Relaxed structures: ZnGaAlS4

Biaxial strain was applied to ZnGaAlS4 in the (001) plane. Positive strain is tensile. The atoms and the rest of the lattice relaxed, so that the only stress is the imposed one.

ZnGaAlS4 (I-4), -2.4% biaxial strain in the (001) plane, relaxed in r2SCAN (VASP):
{"group": "I-4", "cell": {"a": 5.175, "c": 10.621}, "sites": [["Al", "2b", 0, 0, 0.5], ["Ga", "2d", 0, 0.5, 0.75], ["S", "8g", 0.2363, 0.7486, 0.3708], ["Zn", "2a", 0, 0, 0]]}

ZnGaAlS4 (I-4), -2.4% biaxial strain in the (001) plane, relaxed in PBEsol (VASP):
{"group": "I-4", "cell": {"a": 5.127, "c": 10.569}, "sites": [["Al", "2b", 0, 0, 0.5], ["Ga", "2d", 0, 0.5, 0.75], ["S", "8g", 0.2325, 0.7423, 0.3687], ["Zn", "2a", 0, 0, 0]]}

ZnGaAlS4 (I-4), -1.2% biaxial strain in the (001) plane, relaxed in r2SCAN (VASP):
{"group": "I-4", "cell": {"a": 5.239, "c": 10.503}, "sites": [["Al", "2b", 0, 0, 0.5], ["Ga", "2d", 0, 0.5, 0.75], ["S", "8g", 0.2381, 0.7508, 0.3711], ["Zn", "2a", 0, 0, 0]]}

ZnGaAlS4 (I-4), -1.2% biaxial strain in the (001) plane, relaxed in PBEsol (VASP):
{"group": "I-4", "cell": {"a": 5.19, "c": 10.454}, "sites": [["Al", "2b", 0, 0, 0.5], ["Ga", "2d", 0, 0.5, 0.75], ["S", "8g", 0.2345, 0.7445, 0.3691], ["Zn", "2a", 0, 0, 0]]}

ZnGaAlS4 (I-4), +1.2% biaxial strain in the (001) plane, relaxed in r2SCAN (VASP):
{"group": "I-4", "cell": {"a": 5.366, "c": 10.26}, "sites": [["Al", "2b", 0, 0, 0.5], ["Ga", "2d", 0, 0.5, 0.75], ["S", "8g", 0.2415, 0.7552, 0.3718], ["Zn", "2a", 0, 0, 0]]}

ZnGaAlS4 (I-4), +1.2% biaxial strain in the (001) plane, relaxed in PBEsol (VASP):
{"group": "I-4", "cell": {"a": 5.316, "c": 10.212}, "sites": [["Al", "2b", 0, 0, 0.5], ["Ga", "2d", 0, 0.5, 0.75], ["S", "8g", 0.2383, 0.7491, 0.3697], ["Zn", "2a", 0, 0, 0]]}

ZnGaAlS4 (I-4), +2.4% biaxial strain in the (001) plane, relaxed in r2SCAN (VASP):
{"group": "I-4", "cell": {"a": 5.43, "c": 10.133}, "sites": [["Al", "2b", 0, 0, 0.5], ["Ga", "2d", 0, 0.5, 0.75], ["S", "8g", 0.2427, 0.2432, 0.6278], ["Zn", "2a", 0, 0, 0]]}

ZnGaAlS4 (I-4), +2.4% biaxial strain in the (001) plane, relaxed in PBEsol (VASP):
{"group": "I-4", "cell": {"a": 5.379, "c": 10.085}, "sites": [["Al", "2b", 0, 0, 0.5], ["Ga", "2d", 0, 0.5, 0.75], ["S", "8g", 0.2401, 0.7513, 0.3701], ["Zn", "2a", 0, 0, 0]]}

ZnGaAlS4 (I-4), +2.4% biaxial strain in the (001) plane, other dimensions held, relaxed in r2SCAN (VASP):
{"group": "I-4", "cell": {"a": 5.43, "c": 10.382}, "sites": [["Al", "2b", 0, 0, 0.5], ["Ga", "2d", 0, 0.5, 0.75], ["S", "8g", 0.2403, 0.2452, 0.6264], ["Zn", "2a", 0, 0, 0]]}

ZnGaAlS4 (I-4), +2.4% biaxial strain in the (001) plane, other dimensions held, relaxed in PBEsol (VASP):
{"group": "I-4", "cell": {"a": 5.379, "c": 10.336}, "sites": [["Al", "2b", 0, 0, 0.5], ["Ga", "2d", 0, 0.5, 0.75], ["S", "8g", 0.2423, 0.7538, 0.3716], ["Zn", "2a", 0, 0, 0]]}
